Relaxed structures: MoSeTe

The amount of Cr in MoSeTe was varied, by putting it in place of one Mo atom in cells of 24 and 12 atoms. In each cell the atoms and the lattice relaxed.

Cr substituting for Mo in MoSeTe (P63mc), 12.5% Cr, relaxed in rev-vdW-DF2 (VASP) (doubtful):
{"group": "P3m1", "cell": {"a": 6.822, "c": 13.465}, "sites": [["Cr", "1a", 0, 0, 0.2448], ["Mo", "1b", "1/3", "2/3", 0.7438], ["Mo", "3d", 0.0028, 0.5014, 0.243], ["Mo", "3d", 0.3334, 0.1667, 0.7437], ["Se", "1a", 0, 0, 0.6233], ["Se", "1b", "1/3", "2/3", 0.1214], ["Se", "3d", 0.3223, 0.1611, 0.127], ["Se", "3d", 0.5, 0.0001, 0.6231], ["Te", "1a", 0, 0, 0.8831], ["Te", "1b", "1/3", "2/3", 0.3835], ["Te", "3d", 0.3267, 0.1634, 0.3798], ["Te", "3d", 0.5002, 0.0003, 0.8834]]}

Cr substituting for Mo in MoSeTe (P63mc), 25% Cr, relaxed in rev-vdW-DF2 (VASP) (doubtful):
12
Lattice="1.7 -2.9446 0 -3.4001 0 0 0 0 -26.8307" pbc="T T T"
Te 0 -1.963 -25.341
Mo -1.7 -0.982 -23.456
Se 0 -1.963 -21.83
Te -1.7 -0.982 -18.571
Mo 0 -1.963 -16.687
Se -1.7 -0.982 -15.06
Te 0 -1.963 -11.801
Mo -1.7 -0.982 -9.917
Se 0 -1.963 -8.289
Te -1.7 -0.982 -5.01
Cr 0 -1.963 -3.254
Se -1.7 -0.982 -1.768
